Computed properties of Fe2CoPdB2 (Cm)

Fe2CoPdB2 was modelled from Fe2CoNiB2 (Cm; itself made from Co2B by substitution) by replacing Ni by Pd.

Method
VASP relaxed the cell in PBEsol, with PBE PAW potentials (B, Fe, Co, Pd), a 520 eV cutoff, Gaussian smearing of 0.1 eV. A copy was also relaxed with the machine-learned potential SevenNet-0.

Computing times, on virtual CPUs of a shared server
Method | k-points | One run
PBEsol (VASP) | 12×12×11 | 3 min on 12 CPUs
SevenNet-0 | n/a | under 1 s on 1 CPU
One run is the wall time to compute the 6-atom cell from scratch, at fixed geometry with those k-points, plus any analysis of its bands, orbitals and charges, which differs between methods.

The density of states is a broadened average over interpolated bands, and can be 20% or more from the value at the Fermi level itself. Bulk Fe2CoPdB2 was computed with parallel spins. At its relaxed geometry under PBEsol, the lower of two antiparallel starts ends about 65 meV per magnetic atom higher, and no other order was tried.

Structure
{"space_group": "Cm (No. 8)", "abc_angstrom": [7.157, 4.374, 5.095], "angles": [90, 134.56, 90], "sites": [["B", "4b", 0.0077, 0.2237, 0.0052], ["Fe", "2a", 0.1667, 0, 0.8254], ["Fe", "2a", 0.3368, 0, 0.5268], ["Co", "2a", 0.8297, 0, 0.1586], ["Pd", "2a", 0.6515, 0, 0.4788]]}

Properties
Property | Method and value
Formation energy (eV/atom) | PBEsol gives −0.183, SevenNet-0 gives −0.203
Spin moment per atom (μB) | PBEsol gives 0.89
Volume per atom (Å³) | PBEsol gives 9.47, SevenNet-0 gives 9.87
Bulk modulus (GPa) | SevenNet-0 gives 223
Density of states at E_F (states/eV per atom) | PBEsol gives 0.86

It has no band gap in PBEsol, and the states at the Fermi level are mainly Fe d and Co d.

Stability
At 0 K, SevenNet-0 finds no imaginary vibration in a supercell of 48 atoms.